Relaxed structures: NiFe

The amount of Pd in NiFe was varied, by putting it in place of one Fe atom in cells of 32, 16 and 8 atoms. In each cell the atoms and the lattice relaxed.

Pd substituting for Fe in NiFe (P4/mmm), 6.25% Pd, spin-polarized, relaxed in PBEsol (VASP):
{"group": "I4/mmm", "cell": {"a": 9.933, "c": 7.073}, "sites": [["Fe", "2b", 0, 0, 0.5], ["Fe", "4c", 0, 0.5, 0], ["Fe", "8h", 0.2493, 0.2493, 0.5], ["Fe", "8i", 0, 0.2543, 0], ["Fe", "8j", 0, 0.251, 0.5], ["Ni", "16k", 0.1245, 0.3755, 0.25], ["Ni", "16m", 0.1265, 0.1265, 0.2537], ["Pd", "2a", 0, 0, 0]]}

Pd substituting for Fe in NiFe (P4/mmm), 12.5% Pd, spin-polarized, relaxed in PBEsol (VASP):
{"group": "I4/mmm", "cell": {"a": 7.059, "c": 7.093}, "sites": [["Fe", "2b", 0, 0, 0.5], ["Fe", "4c", 0, 0.5, 0], ["Fe", "8h", 0.2463, 0.2463, 0.5], ["Ni", "16n", 0, 0.2522, 0.2532], ["Pd", "2a", 0, 0, 0]]}

Pd substituting for Fe in NiFe (P4/mmm), 25% Pd, spin-polarized, relaxed in PBEsol (VASP):
{"group": "I4/mmm", "cell": {"a": 5.044, "c": 7.124}, "sites": [["Fe", "2b", 0, 0, 0.5], ["Fe", "4c", 0, 0.5, 0], ["Ni", "8f", 0.25, 0.25, 0.25], ["Pd", "2a", 0, 0, 0]]}

Pd substituting for Fe in NiFe (P4/mmm), 25% Pd, spin-polarized, relaxed in LDA (SIESTA):
{"group": "I4/mmm", "cell": {"a": 4.99, "c": 7.035}, "sites": [["Fe", "2b", 0, 0, 0.5], ["Fe", "4c", 0, 0.5, 0], ["Ni", "8f", 0.25, 0.25, 0.25], ["Pd", "2a", 0, 0, 0]]}
